Relaxed structures: HfZrO4

In HfZrO4, every Zr atom was replaced by Ti, Nb or Sn. Each began in the structure of HfZrO4, and the atoms and the lattice relaxed within its symmetry.

HfZrO4 (R-3m), unstable to distortion according to a learned potential, relaxed in PBE:
{"group": "R-3m", "cell": {"a": 3.611, "c": 17.692}, "sites": [["Hf", "3a", 0, 0, 0], ["O", "6c", 0, 0, 0.1246], ["O", "6c", 0, 0, 0.3746], ["Zr", "3b", 0, 0, 0.5]]}

HfNbO4 (R-3m), unstable to distortion according to a learned potential, relaxed in PBE:
{"group": "R-3m", "cell": {"a": 3.562, "c": 17.611}, "sites": [["Hf", "3a", 0, 0, 0], ["Nb", "3b", 0, 0, 0.5], ["O", "6c", 0, 0, 0.1263], ["O", "6c", 0, 0, 0.3762]]}

HfSnO4 (R-3m), unstable to distortion according to a learned potential, relaxed in PBE:
{"group": "R-3m", "cell": {"a": 3.562, "c": 18.363}, "sites": [["Hf", "3a", 0, 0, 0], ["O", "6c", 0, 0, 0.1239], ["O", "6c", 0, 0, 0.3751], ["Sn", "3b", 0, 0, 0.5]]}

HfTiO4 (R-3m), held on the lattice of HfZrO4, relaxed in PBE:
{"group": "R-3m", "cell": {"a": 3.611, "c": 17.692}, "sites": [["Hf", "3a", 0, 0, 0], ["O", "6c", 0, 0, 0.1283], ["O", "6c", 0, 0, 0.3779], ["Ti", "3b", 0, 0, 0.5]]}
